Relaxed structures: K2AgAs

The amount of Sn in K2AgAs was varied, by putting it in place of one As atom in cells of 32 and 16 atoms. In each cell the atoms and the lattice relaxed.

K2AgAs (Cmcm), relaxed in PBE+D3(BJ) (SIESTA):
{"group": "Cmcm", "cell": {"a": 9.819, "b": 7.834, "c": 5.9}, "sites": [["Ag", "4b", 0, 0.5, 0], ["As", "4c", 0, 0.2312, 0.25], ["K", "8g", 0.1736, 0.1424, 0.75]]}

Sn substituting for As in K2AgAs (Cmcm), 12.5% Sn, spin-polarized, relaxed in r2SCAN (VASP):
{"group": "Fmm2", "cell": {"a": 12.15, "b": 20.057, "c": 15.994}, "sites": [["Ag", "8d", 0.1236, 0, 0.4993], ["Ag", "8d", 0.1324, 0, 0.9944], ["Ag", "16e", 0.125, 0.2497, 0.7501], ["As", "4a", 0, 0, 0.6282], ["As", "8b", 0.25, 0.25, 0.1221], ["As", "8c", 0, 0.2487, 0.8781], ["As", "8d", 0.243, 0, 0.3673], ["K", "8c", 0, 0.0843, 0.8242], ["K", "8c", 0, 0.0865, 0.3265], ["K", "8c", 0, 0.1633, 0.5713], ["K", "8c", 0, 0.1686, 0.0699], ["K", "16e", 0.243, 0.0864, 0.6804], ["K", "16e", 0.2499, 0.164, 0.9287], ["Sn", "4a", 0, 0, 0.1286]]}

Sn substituting for As in K2AgAs (Cmcm), 12.5% Sn, spin-polarized, relaxed in PBE (GPAW):
{"group": "Fmm2", "cell": {"a": 12.388, "b": 20.305, "c": 16.034}, "sites": [["Ag", "8d", 0.1232, 0, 0.4996], ["Ag", "8d", 0.1331, 0, 0.9942], ["Ag", "16e", 0.125, 0.2497, 0.7503], ["As", "4a", 0, 0, 0.6289], ["As", "8b", 0.25, 0.25, 0.1223], ["As", "8c", 0, 0.2489, 0.8782], ["As", "8d", 0.2419, 0, 0.3673], ["K", "8c", 0, 0.0853, 0.8249], ["K", "8c", 0, 0.0871, 0.3264], ["K", "8c", 0, 0.1621, 0.5723], ["K", "8c", 0, 0.1684, 0.0704], ["K", "16e", 0.2445, 0.0868, 0.6793], ["K", "16e", 0.25, 0.1632, 0.9283], ["Sn", "4a", 0, 0, 0.1279]]}

Sn substituting for As in K2AgAs (Cmcm), 12.5% Sn, spin-polarized, relaxed in PBE+D3(BJ) (SIESTA):
{"group": "Fmm2", "cell": {"a": 11.887, "b": 19.699, "c": 15.837}, "sites": [["Ag", "8d", 0.1251, 0, 0.5001], ["Ag", "8d", 0.128, 0, 0.9943], ["Ag", "16e", 0.125, 0.2498, 0.2497], ["As", "4a", 0, 0, 0.6332], ["As", "8b", 0.25, 0.25, 0.1165], ["As", "8c", 0, 0.2489, 0.8828], ["As", "8d", 0.2442, 0, 0.3632], ["K", "8c", 0, 0.0857, 0.8228], ["K", "8c", 0, 0.0878, 0.3279], ["K", "8c", 0, 0.1626, 0.5705], ["K", "8c", 0, 0.1663, 0.0694], ["K", "16e", 0.243, 0.0878, 0.6803], ["K", "16e", 0.2492, 0.1629, 0.9289], ["Sn", "4a", 0, 0, 0.136]]}

Sn substituting for As in K2AgAs (Cmcm), 25% Sn, spin-polarized, relaxed in r2SCAN (VASP):
{"group": "Imm2", "cell": {"a": 10.068, "b": 12.343, "c": 8.041}, "sites": [["Ag", "4d", 0, 0.1364, 0.5088], ["Ag", "4d", 0, 0.3783, 0.502], ["As", "2b", 0, 0.5, 0.2453], ["As", "4d", 0, 0.259, 0.7628], ["K", "4c", 0.1645, 0.5, 0.859], ["K", "4c", 0.1709, 0, 0.842], ["K", "8e", 0.1734, 0.2565, 0.1397], ["Sn", "2a", 0, 0, 0.2466]]}

Sn substituting for As in K2AgAs (Cmcm), 25% Sn, spin-polarized, relaxed in PBE (GPAW):
{"group": "Imm2", "cell": {"a": 10.197, "b": 12.585, "c": 8.054}, "sites": [["Ag", "4d", 0, 0.1215, 0.5012], ["Ag", "4d", 0, 0.3635, 0.5083], ["As", "2a", 0, 0, 0.2444], ["As", "4d", 0, 0.2405, 0.7624], ["K", "4c", 0.1655, 0, 0.8583], ["K", "4c", 0.1729, 0.5, 0.8417], ["K", "8e", 0.1744, 0.2448, 0.1413], ["Sn", "2b", 0, 0.5, 0.2467]]}

Sn substituting for As in K2AgAs (Cmcm), 25% Sn, spin-polarized, relaxed in PBE+D3(BJ) (SIESTA):
{"group": "Imm2", "cell": {"a": 9.874, "b": 12.028, "c": 7.978}, "sites": [["Ag", "4d", 0, 0.1313, 0.5086], ["Ag", "4d", 0, 0.3768, 0.5024], ["As", "2b", 0, 0.5, 0.2368], ["As", "4d", 0, 0.2562, 0.7721], ["K", "4c", 0.1677, 0.5, 0.86], ["K", "4c", 0.1738, 0, 0.8437], ["K", "8e", 0.1759, 0.2567, 0.1396], ["Sn", "2a", 0, 0, 0.2313]]}
